Trigonal HfSiGe2 from first principles

HfSiGe2 was modelled from SnSiGe2 (P3m1; itself made from SiGe by substitution) by replacing Sn by Hf.

Structure relaxed by PBE in the program GPAW. Also run on that structure: r2SCAN (VASP). Relaxed separately: the machine-learned potential PET-OMat-S.

Computing times, on virtual CPUs of a shared server
Method | k-points | One run
PBE (GPAW) | 11×11×6 | 2.2 min on 2 CPUs
r2SCAN (VASP) | 11×11×6 | not given
PET-OMat-S | n/a | under 1 s on 1 CPU
One run is the wall time to compute the 4-atom cell from scratch, at fixed geometry with those k-points, plus any analysis of its bands, orbitals and charges, which differs between methods.

A machine-learned potential finds that this structure, once disturbed, distorts and gains at least 307 meV per atom.

Property | Method and value
Band gap (eV) | PBE gives 0.00, r2SCAN gives 0.20
Formation energy (eV/atom) | PBE gives 0.347, PET-OMat-S gives 0.315
Volume per atom (Å³) | PBE gives 25.53, PET-OMat-S gives 25.05

It has no band gap in PBE.

At 0 K, PET-OMat-S finds it unstable against strain. In PBE it is unstable against its elements.

The crystal is trigonal (P3m1). Its primitive cell in POSCAR format:
HfSiGe2
1.0
4.0704 0 0
-2.0352 3.5251 0
0 0 7.1184
Si Ge Hf
1 2 1
Direct
0 0 0.8706
0 0 0.5289
0.6667 0.3333 0.9828
0.6667 0.3333 0.3677

Hf has 4 Ge at 2.62 to 2.74 Å; Si has 4 Ge at 2.43 to 2.48 Å.